Relaxed structures: VSnS2Se2

The amount of Bi in VSnS2Se2 was varied, by putting it in place of one Sn atom (next to 1 S and 5 Se) in cells of 48 and 24 atoms. In each cell the atoms and the lattice relaxed.

VSnS2Se2 (Pm), spin-polarized, relaxed in rVV10:
{"group": "Pm", "cell": {"a": 6.579, "b": 3.587, "c": 11.69, "beta": 91.51}, "sites": [["S", "1a", 0.6493, 0, 0.8813], ["S", "1a", 0.6515, 0, 0.3813], ["S", "1b", 0.1909, 0.5, 0.8809], ["S", "1b", 0.7924, 0.5, 0.1212], ["Se", "1a", 0.3652, 0, 0.6252], ["Se", "1a", 0.3658, 0, 0.1252], ["Se", "1b", 0.1901, 0.5, 0.3621], ["Se", "1b", 0.7957, 0.5, 0.6364], ["Sn", "1a", 0.006, 0, 0.511], ["Sn", "1a", 0.9964, 0, 0.0168], ["V", "1b", 0.4923, 0.5, 0.978], ["V", "1b", 0.5044, 0.5, 0.4806]]}

Bi substituting for Sn (next to 1 S and 5 Se) in VSnS2Se2 (Pm), 12.5% Bi, spin-polarized, relaxed in rVV10:
48
Lattice="-6.5956 7.2295 0.0953 -6.5956 -7.2295 0.0953 6.4108 0 11.5833" pbc="T T T"
V -3.287 -1.94 0.344
V -9.812 -1.69 0.341
V -9.812 1.686 0.341
V -3.287 1.936 0.344
S -1.277 -1.84 1.386
S -4.185 -0.002 1.423
S -1.277 1.836 1.386
S -4.304 -3.64 1.454
S -7.889 -1.785 1.506
S -10.956 -0.002 1.511
S -7.889 1.781 1.506
S -4.304 3.636 1.454
Se -5.335 -5.424 4.287
Se -5.309 -1.783 4.283
Se -2.391 -0.002 4.307
Se -5.309 1.779 4.283
Se -5.335 5.42 4.287
Se -2.483 -3.694 4.41
Se -2.483 3.69 4.41
Se -9.181 -0.002 4.574
Sn -6.696 -3.643 5.701
Sn -0.057 -0.002 5.722
Sn -6.696 3.639 5.701
V -3.385 -1.671 5.948
Bi -6.798 -0.002 5.926
V -3.385 1.667 5.948
V -3.428 -5.313 6.222
V -3.428 5.309 6.222
S -4.478 -3.563 7.235
S 2.251 -0.002 7.169
S -4.478 3.559 7.235
S -4.195 -0.002 7.336
Se -1.28 -1.842 7.38
Se -1.28 1.839 7.38
Se -1.497 -5.254 7.583
Se -1.497 5.25 7.583
Se -2.497 -0.002 10.228
Se 3.977 -0.002 10.152
Se -2.603 -3.587 10.256
S -5.423 -1.792 10.332
S 1.23 -1.829 10.264
S -5.423 1.788 10.332
S 1.23 1.825 10.264
Se -2.603 3.583 10.256
Sn -0.171 -3.616 11.469
Sn -6.823 -0.002 11.53
Sn -0.073 -0.002 11.55
Sn -0.171 3.612 11.469

Bi substituting for Sn (next to 1 S and 5 Se) in VSnS2Se2 (Pm), 12.5% Bi, spin-polarized, relaxed in r2SCAN+D3(BJ) (doubtful):
48
Lattice="-6.4381 7.0959 0.0464 -6.4381 -7.0959 0.0464 6.3454 0 11.7105" pbc="T T T"
V -3.222 -1.863 0.239
V -9.621 -1.707 0.222
V -9.621 1.703 0.222
V -3.222 1.859 0.239
S -1.162 -1.789 1.335
S -1.162 1.785 1.335
S -4.24 -3.564 1.4
S -7.584 -1.767 1.398
S -10.709 -0.002 1.412
S -4.185 -0.002 1.405
S -7.584 1.764 1.398
S -4.24 3.56 1.4
Se -5.167 -1.84 4.292
Se -5.167 1.836 4.292
Se -5.188 -5.335 4.364
Se -2.291 -0.002 4.36
Se -5.188 5.331 4.364
Se -2.312 -3.601 4.458
Se -8.922 -0.002 4.541
Se -2.312 3.597 4.458
Sn -6.48 -3.576 5.807
Bi -6.514 -0.002 5.793
Sn -0.079 -0.002 5.777
Sn -6.48 3.572 5.807
V -3.265 -1.729 5.987
V -3.265 1.725 5.987
V -3.298 -5.313 6.194
V -3.298 5.309 6.194
S -4.312 -3.541 7.251
S -4.072 -0.002 7.28
S 2.189 -0.002 7.287
S -4.312 3.537 7.251
Se -1.175 -1.793 7.433
Se -1.175 1.789 7.433
Se -1.346 -5.208 7.524
Se -1.346 5.204 7.524
Se -2.407 -3.539 10.3
Se -2.335 -0.002 10.293
Se 3.989 -0.002 10.261
Se -2.407 3.535 10.3
S -5.281 -1.77 10.387
S 1.179 -1.783 10.361
S -5.281 1.766 10.387
S 1.179 1.779 10.361
Sn -0.094 -3.547 11.613
Sn -6.581 -0.002 11.614
Sn -0.094 3.543 11.613
Sn -0.025 -0.002 11.682

Bi substituting for Sn (next to 1 S and 5 Se) in VSnS2Se2 (Pm), 25% Bi, spin-polarized, relaxed in rVV10:
24
Lattice="0 -7.2575 0 -6.6518 -3.6287 0.1088 0.2118 3.6287 -11.6048" pbc="T T T"
V -3.068 -5.408 -11.282
V -3.068 -1.849 -11.282
S -4.133 -3.629 -10.155
S -1.106 -1.823 -10.197
S -4.091 0 -10.177
S -1.106 1.823 -10.197
Se -5.147 -5.483 -7.341
Se -5.147 -1.775 -7.341
Se -2.384 -3.629 -7.217
Se -2.313 0 -7.194
Sn 0.017 -3.629 -6.084
Bi -6.492 -3.629 -5.764
V -3.199 -5.543 -5.485
V -3.199 -1.714 -5.485
S -4.318 -7.257 -4.371
S -4.082 -3.629 -4.381
Se -1.233 -5.358 -4.126
Se -1.233 -1.9 -4.126
Se -2.409 -7.257 -1.408
Se -2.446 -3.629 -1.395
S -5.261 -9.061 -1.32
S -5.261 -5.454 -1.32
Sn -6.647 -7.257 -0.107
Sn -6.605 -3.629 -0.09

Bi substituting for Sn (next to 1 S and 5 Se) in VSnS2Se2 (Pm), 25% Bi, spin-polarized, relaxed in r2SCAN+D3(BJ) (doubtful):
24
Lattice="0 -7.1205 0 -6.4677 -3.5602 0.063 0.1241 3.5602 -11.7323" pbc="T T T"
V -3.093 -5.333 -11.496
V -3.093 -1.787 -11.496
S -1.04 -1.783 -10.373
S -1.04 1.783 -10.373
S -4.137 -3.56 -10.317
S -4.128 0 -10.32
Se -5.068 -5.415 -7.403
Se -5.068 -1.705 -7.403
Se -2.33 -3.56 -7.301
Se -2.225 0 -7.279
Sn -0.052 -3.56 -6.063
Bi -6.299 -3.56 -5.821
V -3.156 -5.465 -5.634
V -3.156 -1.655 -5.634
S -4.293 -7.12 -4.478
S -3.999 -3.56 -4.476
Se -1.2 -5.272 -4.24
Se -1.2 -1.848 -4.24
Se -2.324 -7.12 -1.431
Se -2.329 -3.56 -1.418
S -5.213 -8.9 -1.328
S -5.213 -5.341 -1.328
Sn -6.465 -3.56 -0.058
Sn 0 -3.56 -0.123
